Relaxed structures: CoNiInSb

One point defect at a time was put into CoNiInSb: Co-on-In antisite; In-on-Sb antisite; B interstitial. The perfect cell has 32 atoms. Its lattice was held, and the atoms relaxed.

A neutral Co-on-In antisite in CoNiInSb (Pmma), 32-atom cell, spin-polarized, relaxed in PBEsol:
{"group": "Fmm2", "cell": {"a": 9.954, "b": 15.805, "c": 13.612}, "sites": [["Co", "4a", 0, 0, 0.5764], ["Co", "16e", 0.121, 0.1142, 0.5041], ["Co", "16e", 0.1233, 0.1252, 0.0014], ["In", "4a", 0, 0, 0.0825], ["In", "8b", 0.25, 0.25, 0.4233], ["In", "8c", 0, 0.2462, 0.5811], ["In", "8d", 0.2418, 0, 0.9126], ["Ni", "8d", 0.1199, 0, 0.739], ["Ni", "8d", 0.1256, 0, 0.2493], ["Ni", "16e", 0.1256, 0.2492, 0.2518], ["Sb", "8c", 0, 0.1238, 0.3372], ["Sb", "8c", 0, 0.1251, 0.8352], ["Sb", "16e", 0.2487, 0.1245, 0.6641]]}

A neutral In-on-Sb antisite in CoNiInSb (Pmma), 32-atom cell, spin-polarized, relaxed in PBEsol:
{"group": "Fmm2", "cell": {"a": 9.954, "b": 15.805, "c": 13.612}, "sites": [["Co", "8d", 0.1222, 0, 0.8645], ["Co", "8d", 0.1273, 0, 0.3738], ["Co", "16e", 0.1277, 0.248, 0.3786], ["In", "4a", 0, 0, 0.0383], ["In", "8c", 0, 0.125, 0.2953], ["In", "8c", 0, 0.13, 0.7928], ["In", "16e", 0.2438, 0.1217, 0.9575], ["Ni", "16e", 0.1246, 0.1287, 0.1276], ["Ni", "16e", 0.1255, 0.1246, 0.6245], ["Sb", "4a", 0, 0, 0.5372], ["Sb", "8b", 0.25, 0.25, 0.2134], ["Sb", "8c", 0, 0.2493, 0.5403], ["Sb", "8d", 0.2426, 0, 0.2058]]}

A neutral B interstitial in CoNiInSb (Pmma), 32-atom cell, spin-polarized, relaxed in PBEsol:
33
Lattice="0 6.8062 4.977 0 -6.8062 4.977 7.9024 0 4.977" pbc="T T T"
Co 3.789 0.278 2.653
Sb 0.092 -2.302 3.482
In 1.712 1.08 3.841
Sb 0.092 4.504 3.921
Ni 2.024 -3.458 4.905
Co 7.866 -0.072 5.006
Co 3.884 0.173 4.973
Ni 2.079 3.39 4.977
Sb 0.103 -4.634 6.19
Sb 3.961 -4.498 6.19
In 2.027 -1.155 6.19
In 5.808 -1.082 6.19
Sb 4.106 2.4 6.19
In 2.073 5.77 6.19
Ni 5.915 -3.386 7.438
Co 7.866 -0.072 7.374
Co 3.884 0.173 7.406
Ni 2.079 3.39 7.402
Ni 6.156 3.685 7.387
Ni 2.024 -3.458 7.475
In 1.712 1.08 8.539
In 5.993 1.178 8.606
Sb 3.963 -2.115 8.655
Sb 3.963 4.691 8.701
In 5.993 -5.628 8.751
Co 3.789 0.278 9.727
Ni 5.915 3.421 9.918
Ni 6.156 -3.121 9.97
Co 7.725 -0.335 9.957
B 7.388 -1.872 11.167
In 5.424 -0.8 11.167
Sb 7.843 2.025 11.167
Co 7.725 -0.335 12.376
